Relaxed structures: KNaMg2Bi2

In KNaMg2Bi2, one Bi atom in 8 (site 1 of 2) was replaced by Ge, As or Te. All runs used one cell of 24 atoms, in which the atoms and the lattice relaxed.

KNaMg2Bi2 (P4mm), relaxed in AM05 (SIESTA):
{"group": "P4mm", "cell": {"a": 4.79, "c": 8.297}, "sites": [["Bi", "1a", 0, 0, 0.4202], ["Bi", "1b", 0.5, 0.5, 0.8578], ["K", "1a", 0, 0, 0.997], ["Mg", "2c", 0, 0.5, 0.6412], ["Na", "1b", 0.5, 0.5, 0.3179]]}

Ge substituting for Bi (site 1 of 2) in KNaMg2Bi2 (P4mm), 1 in 8, spin-polarized, relaxed in r2SCAN (our DFT code):
{"group": "I4mm", "cell": {"a": 9.507, "c": 16.407}, "sites": [["Bi", "2a", 0, 0, 0.7877], ["Bi", "4b", 0, 0.5, 0.2872], ["Bi", "8c", 0.2497, 0.2497, 0.5708], ["Ge", "2a", 0, 0, 0.2794], ["K", "2a", 0, 0, 0.4904], ["K", "2a", 0, 0, 0.9984], ["K", "4b", 0, 0.5, 0.0008], ["Mg", "8d", 0, 0.2386, 0.1815], ["Mg", "8d", 0, 0.2496, 0.6793], ["Na", "8c", 0.2413, 0.2413, 0.3478]]}

Ge substituting for Bi (site 1 of 2) in KNaMg2Bi2 (P4mm), 1 in 8, spin-polarized, relaxed in PBEsol (our DFT code):
{"group": "I4mm", "cell": {"a": 9.442, "c": 16.341}, "sites": [["Bi", "2a", 0, 0, 0.7892], ["Bi", "4b", 0, 0.5, 0.2884], ["Bi", "8c", 0.2497, 0.2497, 0.5693], ["Ge", "2a", 0, 0, 0.2809], ["K", "2a", 0, 0, 0.4905], ["K", "2a", 0, 0, 0.9992], ["K", "4b", 0, 0.5, 0.0012], ["Mg", "8d", 0, 0.2389, 0.1814], ["Mg", "8d", 0, 0.2495, 0.6792], ["Na", "8c", 0.2415, 0.2415, 0.3476]]}

Ge substituting for Bi (site 1 of 2) in KNaMg2Bi2 (P4mm), 1 in 8, spin-polarized, relaxed in AM05 (SIESTA):
{"group": "I4mm", "cell": {"a": 9.469, "c": 16.604}, "sites": [["Bi", "2a", 0, 0, 0.7914], ["Bi", "4b", 0, 0.5, 0.2903], ["Bi", "8c", 0.2493, 0.2493, 0.57], ["Ge", "2a", 0, 0, 0.2823], ["K", "2a", 0, 0, 0.0004], ["K", "2a", 0, 0, 0.491], ["K", "4b", 0, 0.5, 0.0021], ["Mg", "8d", 0, 0.2395, 0.1817], ["Mg", "8d", 0, 0.2495, 0.6804], ["Na", "8c", 0.2404, 0.2404, 0.3427]]}

As substituting for Bi (site 1 of 2) in KNaMg2Bi2 (P4mm), 1 in 8, relaxed in r2SCAN (our DFT code):
{"group": "I4mm", "cell": {"a": 9.566, "c": 16.125}, "sites": [["As", "2a", 0, 0, 0.2699], ["Bi", "2a", 0, 0, 0.7881], ["Bi", "4b", 0, 0.5, 0.2884], ["Bi", "8c", 0.2499, 0.2499, 0.0709], ["K", "2a", 0, 0, 0.0016], ["K", "2a", 0, 0, 0.4849], ["K", "4b", 0, 0.5, 0.0028], ["Mg", "8d", 0, 0.2421, 0.1816], ["Mg", "8d", 0, 0.2496, 0.6778], ["Na", "8c", 0.2458, 0.2458, 0.8502]]}

As substituting for Bi (site 1 of 2) in KNaMg2Bi2 (P4mm), 1 in 8, relaxed in PBEsol (our DFT code):
{"group": "I4mm", "cell": {"a": 9.503, "c": 16.069}, "sites": [["As", "2a", 0, 0, 0.2719], ["Bi", "2a", 0, 0, 0.7894], ["Bi", "4b", 0, 0.5, 0.2897], ["Bi", "8c", 0.2498, 0.2498, 0.0696], ["K", "2a", 0, 0, 0.0016], ["K", "2a", 0, 0, 0.4861], ["K", "4b", 0, 0.5, 0.0033], ["Mg", "8d", 0, 0.2424, 0.1815], ["Mg", "8d", 0, 0.2494, 0.678], ["Na", "8c", 0.2478, 0.2478, 0.8494]]}

As substituting for Bi (site 1 of 2) in KNaMg2Bi2 (P4mm), 1 in 8, relaxed in rMS-RPBEl (VASP):
{"group": "I4mm", "cell": {"a": 9.665, "c": 16.687}, "sites": [["As", "2a", 0, 0, 0.2709], ["Bi", "2a", 0, 0, 0.7879], ["Bi", "4b", 0, 0.5, 0.2884], ["Bi", "8c", 0.2499, 0.2499, 0.0751], ["K", "2a", 0, 0, 0.4879], ["K", "2a", 0, 0, 0.9998], ["K", "4b", 0, 0.5, 0.0024], ["Mg", "8d", 0, 0.2417, 0.1822], ["Mg", "8d", 0, 0.2497, 0.6795], ["Na", "8c", 0.2497, 0.2497, 0.8435]]}

As substituting for Bi (site 1 of 2) in KNaMg2Bi2 (P4mm), 1 in 8, relaxed in AM05 (SIESTA):
{"group": "I4mm", "cell": {"a": 9.53, "c": 16.319}, "sites": [["As", "2a", 0, 0, 0.2738], ["Bi", "2a", 0, 0, 0.7917], ["Bi", "4b", 0, 0.5, 0.2918], ["Bi", "8c", 0.2499, 0.2499, 0.5702], ["K", "2a", 0, 0, 0.0023], ["K", "2a", 0, 0, 0.4879], ["K", "4b", 0, 0.5, 0.0044], ["Mg", "8d", 0, 0.243, 0.1817], ["Mg", "8d", 0, 0.2494, 0.6794], ["Na", "8c", 0.2498, 0.2498, 0.344]]}

Te substituting for Bi (site 1 of 2) in KNaMg2Bi2 (P4mm), 1 in 8, relaxed in r2SCAN (our DFT code):
{"group": "I4mm", "cell": {"a": 9.663, "c": 16.36}, "sites": [["Bi", "2a", 0, 0, 0.7875], ["Bi", "4b", 0, 0.5, 0.2883], ["Bi", "8c", 0.2499, 0.2499, 0.0718], ["K", "2a", 0, 0, 0.0011], ["K", "2a", 0, 0, 0.4935], ["K", "4b", 0, 0.5, 0.4995], ["Mg", "8d", 0, 0.2488, 0.68], ["Mg", "8d", 0, 0.2578, 0.1778], ["Na", "8c", 0.2395, 0.2395, 0.8491], ["Te", "2a", 0, 0, 0.2766]]}

Te substituting for Bi (site 1 of 2) in KNaMg2Bi2 (P4mm), 1 in 8, relaxed in PBEsol (our DFT code):
{"group": "I4mm", "cell": {"a": 9.596, "c": 16.281}, "sites": [["Bi", "2a", 0, 0, 0.7889], ["Bi", "4b", 0, 0.5, 0.2899], ["Bi", "8c", 0.2499, 0.2499, 0.0705], ["K", "2a", 0, 0, 0.0014], ["K", "2a", 0, 0, 0.4944], ["K", "4b", 0, 0.5, 0.0003], ["Mg", "8d", 0, 0.2488, 0.6798], ["Mg", "8d", 0, 0.2575, 0.1778], ["Na", "8c", 0.2413, 0.2413, 0.8483], ["Te", "2a", 0, 0, 0.2784]]}

Te substituting for Bi (site 1 of 2) in KNaMg2Bi2 (P4mm), 1 in 8, relaxed in rMS-RPBEl (VASP):
{"group": "I4mm", "cell": {"a": 9.772, "c": 16.927}, "sites": [["Bi", "2a", 0, 0, 0.7875], ["Bi", "4b", 0, 0.5, 0.2881], ["Bi", "8c", 0.25, 0.25, 0.5758], ["K", "2a", 0, 0, 0.0002], ["K", "2a", 0, 0, 0.4948], ["K", "4b", 0, 0.5, 0.4992], ["Mg", "8d", 0, 0.2485, 0.6813], ["Mg", "8d", 0, 0.258, 0.1784], ["Na", "8c", 0.2406, 0.2406, 0.8435], ["Te", "2a", 0, 0, 0.2762]]}

Te substituting for Bi (site 1 of 2) in KNaMg2Bi2 (P4mm), 1 in 8, relaxed in AM05 (SIESTA):
{"group": "I4mm", "cell": {"a": 9.632, "c": 16.545}, "sites": [["Bi", "2a", 0, 0, 0.7908], ["Bi", "4b", 0, 0.5, 0.2919], ["Bi", "8c", 0.25, 0.25, 0.0711], ["K", "2a", 0, 0, 0.0021], ["K", "2a", 0, 0, 0.4962], ["K", "4b", 0, 0.5, 0.0015], ["Mg", "8d", 0, 0.2486, 0.6808], ["Mg", "8d", 0, 0.2581, 0.1785], ["Na", "8c", 0.2425, 0.2425, 0.8429], ["Te", "2a", 0, 0, 0.2804]]}
